Relaxed structures: PtSi

One point defect at a time was put into PtSi: Pt vacancy; H interstitial. The perfect cell has 32 atoms. Its lattice was held, and the atoms relaxed.

A neutral Pt vacancy in PtSi (Pnma), 32-atom cell, relaxed in PBE (VASP):
31
Lattice="-5.6592 0 -5.9953 5.6592 0 -5.9953 5.6592 -7.2471 0" pbc="T T T"
Pt 0.026 -0.903 -10.836
Pt 2.855 -4.485 -10.052
Si 6.771 -6.341 -9.456
Si 1.017 -2.711 -9.495
Si 4.671 -4.518 -8.505
Si -0.988 -0.917 -8.505
Pt 2.804 -6.341 -7.778
Pt 2.766 -2.511 -7.789
Pt 5.719 -6.341 -7.217
Pt -0.055 -2.751 -7.188
Pt 5.604 -2.685 -7.188
Si 7.54 -4.768 -6.489
Si 1.824 -4.464 -6.513
Si -3.835 -0.971 -6.513
Si 1.881 -0.667 -6.489
Si 9.341 -6.341 -5.667
Si 3.874 -6.341 -5.533
Si -1.823 -2.718 -5.475
Si 3.836 -2.718 -5.475
Pt 5.706 -4.534 -4.852
Pt 0.046 -0.902 -4.852
Pt 0.026 -4.532 -4.841
Pt 2.86 -4.623 -4.167
Pt -2.799 -0.813 -4.167
Pt 2.855 -0.95 -4.056
Si 6.686 -6.341 -3.463
Si 1.017 -2.724 -3.5
Si 4.605 -4.561 -2.484
Si -1.054 -0.875 -2.484
Pt 2.766 -2.924 -1.794
Pt 5.544 -6.341 -1.193

A neutral H interstitial in PtSi (Pnma), 32-atom cell, relaxed in PBE (VASP):
33
Lattice="-5.6592 0 -5.9953 5.6592 0 -5.9953 5.6592 -7.2471 0" pbc="T T T"
Pt 0.094 -0.899 -10.825
Pt 2.941 -4.604 -10.172
H 2.829 -2.718 -9.641
Si 6.728 -6.338 -9.484
Si 0.861 -2.718 -9.436
Si 4.732 -4.561 -8.488
Si -0.978 -0.886 -8.478
Pt 2.869 -6.345 -7.83
Pt 8.528 -6.337 -7.83
Pt 2.794 -2.718 -7.831
Pt 5.643 -2.718 -7.158
Pt 5.704 -6.352 -7.137
Pt 0.013 -2.718 -7.138
Si 1.872 -4.545 -6.477
Si 7.528 -4.527 -6.495
Si -3.791 -0.908 -6.495
Si 1.872 -0.89 -6.477
Si 9.564 -6.378 -5.509
Si 3.905 -6.304 -5.509
Si -1.765 -2.718 -5.534
Si 3.875 -2.718 -5.499
Pt 0.085 -4.523 -4.824
Pt 5.753 -4.536 -4.83
Pt 0.085 -0.913 -4.824
Pt 2.91 -4.519 -4.152
Pt 2.91 -0.916 -4.152
Pt -2.719 -0.831 -4.176
Si 6.728 -6.344 -3.488
Si 1.049 -2.718 -3.483
Si 4.681 -4.549 -2.482
Si -0.927 -0.874 -2.492
Pt 2.84 -2.718 -1.838
Pt 5.704 -6.33 -1.142
